Crystal record: UFeAl (P-62m)

UFeAl was modelled from UFeGa (P-62m) by replacing Ga by Al.

Method
Structure relaxed by PBEsol in our DFT code. Relaxed separately: the machine-learned potential PET-OMat-S.

Computing times, on virtual CPUs of a shared Intel Xeon server
Method | k-points | One run
PBEsol (our DFT code) | 6×6×9 | 2.3 min on 4 CPUs
mBEEF (VASP) | 6×6×9 | not given
r2SCAN (VASP) | 6×6×9 | not given
PET-OMat-S | n/a | under 1 s on 1 CPU
One run is the wall time to compute the 9-atom cell from scratch, at fixed geometry with those k-points, plus any analysis of its bands, orbitals and charges, which differs between methods.

In compounds of U, Np and Pu the orbital moment opposes the spin and is usually the larger, so a spin moment doesn't compare with a measured moment. Several 5f metals to which DFT gives moments, such as δ-Pu and UAl2, really have no magnetic order. Spin-orbit coupling is left out of the properties listed below, though it is strong in a 5f shell. PBEsol: Without a Hubbard U, the 5f levels lie too near the Fermi level, and PBEsol's volumes for magnetic 5f compounds are typically 4 to 5% below the measured ones. Bulk UFeAl was computed with parallel spins. At its relaxed geometry under PBEsol, the lower of two antiparallel starts ends within 15 meV per magnetic atom, so the true order is left open.

Structure
The crystal is hexagonal (P-62m). Its primitive cell in JSON:
{"lattice_angstrom": [[0.0, 5.5643, 3.2126], [0.0, -5.5643, 3.2126], [3.9644, 0.0, 0.0]], "species": ["Fe", "Fe", "Fe", "Al", "Al", "Al", "U", "U", "U"], "fractional": [[0.3333, 0.6667, 0.0], [0.6667, 0.3333, 0.0], [0.0, 0.0, 0.5], [0.7652, 0.0, 0.0], [0.0, 0.7652, 0.0], [0.2348, 0.2348, 0.0], [0.4239, 0.0, 0.5], [0.0, 0.4239, 0.5], [0.5761, 0.5761, 0.5]]}

Stability
At 0 K, PET-OMat-S finds a vibration that is very soft or unstable.

Properties
Property | Method and value
Formation energy (eV/atom) | PBEsol gives −0.157, PET-OMat-S gives −0.229
Spin moment per atom (μB) | PBEsol gives 0.20
Volume per atom (Å³) | PBEsol gives 15.75, PET-OMat-S gives 16.38
Bulk modulus (GPa) | PET-OMat-S gives 130

It has no band gap in PBEsol, and the states at the Fermi level are mainly U f. LDA in the program VASP disagrees on the spin moment per atom, giving 0.00 μB. The hybrid HSE06 in our DFT code has no result, as its electronic state failed the program's own checks.